Relaxed structures: Ru3CoAl4

One point defect at a time was put into Ru3CoAl4: Al vacancy (8-fold site); Ru vacancy (8-fold site). The perfect cell has 32 atoms. Its lattice was held, and the atoms relaxed.

Ru3CoAl4 (P4/mmm), relaxed in r2SCAN+SOC:
{"group": "P4/mmm", "cell": {"a": 2.951, "c": 11.786}, "sites": [["Al", "2g", 0, 0, 0.1275], ["Al", "2g", 0, 0, 0.3808], ["Co", "1d", 0.5, 0.5, 0.5], ["Ru", "1c", 0.5, 0.5, 0], ["Ru", "2h", 0.5, 0.5, 0.2565]]}

A neutral Al vacancy (8-fold site) in Ru3CoAl4 (P4/mmm), 32-atom cell, relaxed in r2SCAN:
{"group": "I4mm", "cell": {"a": 5.9, "c": 23.578}, "sites": [["Al", "2a", 0, 0, 0.0632], ["Al", "2a", 0, 0, 0.1873], ["Al", "2a", 0, 0, 0.3103], ["Al", "2a", 0, 0, 0.4337], ["Al", "2a", 0, 0, 0.6914], ["Al", "2a", 0, 0, 0.8088], ["Al", "2a", 0, 0, 0.9404], ["Al", "4b", 0, 0.5, 0.064], ["Al", "4b", 0, 0.5, 0.1902], ["Al", "4b", 0, 0.5, 0.3095], ["Al", "4b", 0, 0.5, 0.4363], ["Co", "8c", 0.2481, 0.2481, 0.2498], ["Ru", "8c", 0.2412, 0.2412, 0.5016], ["Ru", "8c", 0.2445, 0.2445, 0.6268], ["Ru", "8c", 0.2472, 0.2472, 0.8722]]}

A neutral Al vacancy (8-fold site) in Ru3CoAl4 (P4/mmm), 32-atom cell, relaxed in PBEsol:
{"group": "I4mm", "cell": {"a": 5.892, "c": 23.509}, "sites": [["Al", "2a", 0, 0, 0.0633], ["Al", "2a", 0, 0, 0.1872], ["Al", "2a", 0, 0, 0.3101], ["Al", "2a", 0, 0, 0.4342], ["Al", "2a", 0, 0, 0.6914], ["Al", "2a", 0, 0, 0.8086], ["Al", "2a", 0, 0, 0.9405], ["Al", "4b", 0, 0.5, 0.0639], ["Al", "4b", 0, 0.5, 0.1901], ["Al", "4b", 0, 0.5, 0.3094], ["Al", "4b", 0, 0.5, 0.4366], ["Co", "8c", 0.2479, 0.2479, 0.2497], ["Ru", "8c", 0.2415, 0.2415, 0.5018], ["Ru", "8c", 0.244, 0.244, 0.6264], ["Ru", "8c", 0.2472, 0.2472, 0.8724]]}

A neutral Al vacancy (8-fold site) in Ru3CoAl4 (P4/mmm), 32-atom cell, relaxed in r2SCAN+SOC:
{"group": "I4mm", "cell": {"a": 5.902, "c": 23.572}, "sites": [["Al", "2a", 0, 0, 0.0633], ["Al", "2a", 0, 0, 0.1873], ["Al", "2a", 0, 0, 0.3103], ["Al", "2a", 0, 0, 0.4337], ["Al", "2a", 0, 0, 0.6914], ["Al", "2a", 0, 0, 0.8088], ["Al", "2a", 0, 0, 0.9404], ["Al", "4b", 0, 0.5, 0.064], ["Al", "4b", 0, 0.5, 0.1902], ["Al", "4b", 0, 0.5, 0.3095], ["Al", "4b", 0, 0.5, 0.4363], ["Co", "8c", 0.2481, 0.2481, 0.2498], ["Ru", "8c", 0.2414, 0.2414, 0.5016], ["Ru", "8c", 0.2445, 0.2445, 0.6268], ["Ru", "8c", 0.2473, 0.2473, 0.8722]]}

A neutral Ru vacancy (8-fold site) in Ru3CoAl4 (P4/mmm), 32-atom cell, relaxed in r2SCAN:
{"group": "I4/mmm", "cell": {"a": 5.9, "c": 23.578}, "sites": [["Al", "16m", 0.2497, 0.2497, 0.1902], ["Al", "16m", 0.2499, 0.2499, 0.4369], ["Co", "4d", 0, 0.5, 0.25], ["Co", "4e", 0, 0, 0.25], ["Ru", "2a", 0, 0, 0], ["Ru", "4c", 0, 0.5, 0], ["Ru", "4e", 0, 0, 0.1283], ["Ru", "4e", 0, 0, 0.3722], ["Ru", "8g", 0, 0.5, 0.1271]]}

A neutral Ru vacancy (8-fold site) in Ru3CoAl4 (P4/mmm), 32-atom cell, relaxed in PBEsol:
{"group": "I4/mmm", "cell": {"a": 5.892, "c": 23.509}, "sites": [["Al", "16m", 0.2476, 0.2476, 0.4372], ["Al", "16m", 0.2492, 0.2492, 0.1903], ["Co", "4d", 0, 0.5, 0.25], ["Co", "4e", 0, 0, 0.2498], ["Ru", "2a", 0, 0, 0], ["Ru", "4c", 0, 0.5, 0], ["Ru", "4e", 0, 0, 0.1274], ["Ru", "4e", 0, 0, 0.3716], ["Ru", "8g", 0, 0.5, 0.1268]]}

A neutral Ru vacancy (8-fold site) in Ru3CoAl4 (P4/mmm), 32-atom cell, relaxed in r2SCAN+SOC:
{"group": "I4/mmm", "cell": {"a": 5.902, "c": 23.572}, "sites": [["Al", "16m", 0.2497, 0.2497, 0.1902], ["Al", "16m", 0.2497, 0.2497, 0.4368], ["Co", "4d", 0, 0.5, 0.25], ["Co", "4e", 0, 0, 0.25], ["Ru", "2a", 0, 0, 0], ["Ru", "4c", 0, 0.5, 0], ["Ru", "4e", 0, 0, 0.1282], ["Ru", "4e", 0, 0, 0.3721], ["Ru", "8g", 0, 0.5, 0.1271]]}
